Relaxed structures: GaIn3N4

In GaIn3N4, every N atom was replaced by P or As. Each began in the structure of GaIn3N4, and the atoms and the lattice relaxed within its symmetry.

GaIn3N4 (Pmn21), relaxed in HSE03:
{"group": "Pmn2_1", "cell": {"a": 6.897, "b": 5.974, "c": 5.575}, "sites": [["Ga", "2a", 0, 0.8303, 0.9986], ["In", "2a", 0, 0.1581, 0.5008], ["In", "4b", 0.2489, 0.3304, 0.0002], ["N", "2a", 0, 0.1407, 0.1127], ["N", "2a", 0, 0.8269, 0.6482], ["N", "4b", 0.2347, 0.6759, 0.1118]]}

GaIn3N4 (Pmn21), relaxed in HSE06:
{"group": "Pmn2_1", "cell": {"a": 6.892, "b": 5.969, "c": 5.57}, "sites": [["Ga", "2a", 0, 0.8303, 0.9986], ["In", "2a", 0, 0.1581, 0.5008], ["In", "4b", 0.2489, 0.3304, 0.0002], ["N", "2a", 0, 0.1407, 0.1127], ["N", "2a", 0, 0.8269, 0.6482], ["N", "4b", 0.2347, 0.6758, 0.1118]]}

GaIn3P4 (Pmn21), relaxed in r2SCAN:
{"group": "Pmn2_1", "cell": {"a": 8.173, "b": 7.072, "c": 6.717}, "sites": [["Ga", "2a", 0, 0.8313, 0.9983], ["In", "2a", 0, 0.1602, 0.4981], ["In", "4b", 0.249, 0.3309, 0.997], ["P", "2a", 0, 0.1465, 0.1169], ["P", "2a", 0, 0.8278, 0.6447], ["P", "4b", 0.2377, 0.6738, 0.1161]]}

GaIn3P4 (Pmn21), relaxed in PBEsol:
{"group": "Pmn2_1", "cell": {"a": 8.139, "b": 7.041, "c": 6.685}, "sites": [["Ga", "2a", 0, 0.8314, 0.9985], ["In", "2a", 0, 0.1604, 0.4982], ["In", "4b", 0.2489, 0.331, 0.997], ["P", "2a", 0, 0.1469, 0.117], ["P", "2a", 0, 0.8279, 0.6443], ["P", "4b", 0.238, 0.6737, 0.1162]]}

GaIn3P4 (Pmn21), relaxed in HSE03:
{"group": "Pmn2_1", "cell": {"a": 8.182, "b": 7.084, "c": 6.719}, "sites": [["Ga", "2a", 0, 0.8313, 0.9984], ["In", "2a", 0, 0.1605, 0.4982], ["In", "4b", 0.249, 0.3309, 0.9972], ["P", "2a", 0, 0.1474, 0.117], ["P", "2a", 0, 0.8283, 0.6435], ["P", "4b", 0.2383, 0.6734, 0.1163]]}

GaIn3P4 (Pmn21), relaxed in HSE06:
{"group": "Pmn2_1", "cell": {"a": 8.172, "b": 7.077, "c": 6.711}, "sites": [["Ga", "2a", 0, 0.8313, 0.9984], ["In", "2a", 0, 0.1606, 0.4982], ["In", "4b", 0.249, 0.3309, 0.9972], ["P", "2a", 0, 0.1474, 0.117], ["P", "2a", 0, 0.8283, 0.6434], ["P", "4b", 0.2383, 0.6733, 0.1163]]}

GaIn3As4 (Pmn21), relaxed in r2SCAN:
{"group": "Pmn2_1", "cell": {"a": 8.464, "b": 7.32, "c": 6.957}, "sites": [["As", "2a", 0, 0.1477, 0.1173], ["As", "2a", 0, 0.8279, 0.6436], ["As", "4b", 0.2384, 0.6734, 0.1165], ["Ga", "2a", 0, 0.8315, 0.9984], ["In", "2a", 0, 0.1604, 0.4982], ["In", "4b", 0.249, 0.331, 0.9969]]}

GaIn3As4 (Pmn21), relaxed in PBEsol:
{"group": "Pmn2_1", "cell": {"a": 8.439, "b": 7.298, "c": 6.938}, "sites": [["As", "2a", 0, 0.1482, 0.1176], ["As", "2a", 0, 0.8279, 0.6434], ["As", "4b", 0.2386, 0.6734, 0.1166], ["Ga", "2a", 0, 0.8317, 0.9984], ["In", "2a", 0, 0.1604, 0.4982], ["In", "4b", 0.249, 0.3312, 0.9967]]}

GaIn3As4 (Pmn21), relaxed in HSE03:
{"group": "Pmn2_1", "cell": {"a": 8.481, "b": 7.341, "c": 6.968}, "sites": [["As", "2a", 0, 0.1485, 0.1174], ["As", "2a", 0, 0.8284, 0.6425], ["As", "4b", 0.2389, 0.673, 0.1166], ["Ga", "2a", 0, 0.8315, 0.9985], ["In", "2a", 0, 0.1608, 0.4983], ["In", "4b", 0.249, 0.331, 0.9971]]}

GaIn3As4 (Pmn21), relaxed in HSE06:
{"group": "Pmn2_1", "cell": {"a": 8.468, "b": 7.331, "c": 6.958}, "sites": [["As", "2a", 0, 0.1485, 0.1175], ["As", "2a", 0, 0.8285, 0.6425], ["As", "4b", 0.2389, 0.673, 0.1166], ["Ga", "2a", 0, 0.8315, 0.9985], ["In", "2a", 0, 0.1609, 0.4983], ["In", "4b", 0.249, 0.3309, 0.9971]]}
